Relaxed structures: GeSi5

In GeSi5, one Si atom in 25 (site 1 of 3) was replaced by B, P or As. All runs used one cell of 30 atoms, in which the atoms and the lattice relaxed.

B substituting for Si (site 1 of 3) in GeSi5 (I-4m2), 1 in 25, relaxed in PBEsol (GPAW):
30
Lattice="-7.6708 3.8407 0 -3.8394 -7.6893 0 1.9157 -5.765 8.1113" pbc="T T T"
Si -5.757 -5.768 0.007
Si -7.703 -5.789 1.326
Si -3.81 -5.747 1.326
Si -7.652 -1.955 1.346
Si -3.837 -1.923 1.334
Si -7.693 1.948 1.346
Si -3.877 -7.655 2.701
Si -7.637 -3.881 2.701
Si -3.898 -3.848 2.698
Si -7.672 -0.003 2.651
Si -3.776 0.001 2.698
Ge -1.929 -3.813 4.05
Ge -5.745 -0.034 4.05
Ge -1.921 -7.688 4.062
Ge -5.749 -7.472 4.209
Ge -5.764 -4.065 4.209
Si -5.738 -9.547 5.431
Si -5.776 -1.989 5.431
Si -1.844 -9.63 5.462
B -5.757 -5.768 5.46
Si -1.998 -5.747 5.462
Si -7.447 -5.778 6.629
Si -4.067 -5.759 6.629
Si -7.676 -9.613 6.774
Si -3.803 -9.603 6.78
Si -0.04 -5.774 6.78
Si -7.641 -7.655 8.072
Si 0 -7.744 8.07
Si -3.842 -7.633 8.07
Si -3.873 -3.881 8.072

P substituting for Si (site 1 of 3) in GeSi5 (I-4m2), 1 in 25, relaxed in PBEsol (GPAW):
30
Lattice="-7.7238 3.8686 0 -3.8502 -7.7138 0 1.9368 -5.7912 8.2133" pbc="T T T"
Si -5.782 -5.782 0.004
Si -7.723 -5.792 1.334
Si -3.842 -5.772 1.334
Si -7.706 -1.929 1.37
Si -3.857 -1.925 1.351
Si -7.732 1.948 1.37
Si -3.831 -7.688 2.692
Si -7.733 -3.876 2.692
Si -3.847 -3.862 2.693
Si -7.719 0.009 2.694
Si -3.867 0.012 2.693
Ge -5.774 -7.719 4.098
Ge -1.92 -7.716 4.115
Ge -5.79 -3.845 4.098
Ge -1.921 -3.833 4.101
Ge -5.794 -0.017 4.101
Si -1.897 -9.66 5.507
Si -5.762 -9.632 5.543
P -5.782 -5.782 5.522
Si -1.944 -5.772 5.507
Si -5.803 -1.932 5.543
Si -7.707 -9.639 6.86
Si -3.82 -9.648 6.87
Si -7.688 -5.782 6.857
Si -3.877 -5.782 6.857
Si -0.021 -5.785 6.87
Si -7.682 -7.717 8.21
Si -3.86 -7.716 8.211
Si 0.019 -7.717 8.211
Si -3.882 -3.847 8.21

As substituting for Si (site 1 of 3) in GeSi5 (I-4m2), 1 in 25, relaxed in PBEsol (GPAW):
30
Lattice="-7.7505 3.8817 0 -3.8633 -7.7396 0 1.9436 -5.8107 8.2299" pbc="T T T"
Si -5.802 -5.801 0
Si -9.67 -1.936 0.006
Si -5.813 -1.942 0.008
Si -1.928 -1.92 0.008
Si -5.821 1.955 0.006
Si -7.739 -5.802 1.345
Si -3.865 -5.8 1.345
Si -7.741 -1.924 1.364
Si -3.87 -1.931 1.355
Si -7.75 1.943 1.364
Si -3.841 -7.731 2.689
Si -7.764 -3.872 2.689
Si -3.847 -3.872 2.691
Si -7.746 0.01 2.704
Si -3.893 0.009 2.691
Ge -5.798 -7.811 4.061
Ge -1.927 -7.742 4.119
Ge -1.927 -3.862 4.114
Ge -5.807 -3.791 4.061
Ge -5.814 -0.001 4.114
Si -1.928 -9.682 5.519
As -5.802 -5.801 5.524
Si -1.925 -5.802 5.519
Si -5.792 -9.683 5.552
Si -5.812 -1.919 5.552
Si -7.734 -9.671 6.877
Si -3.851 -9.679 6.882
Si -7.786 -5.797 6.915
Si -3.818 -5.805 6.915
Si -0.003 -5.805 6.882
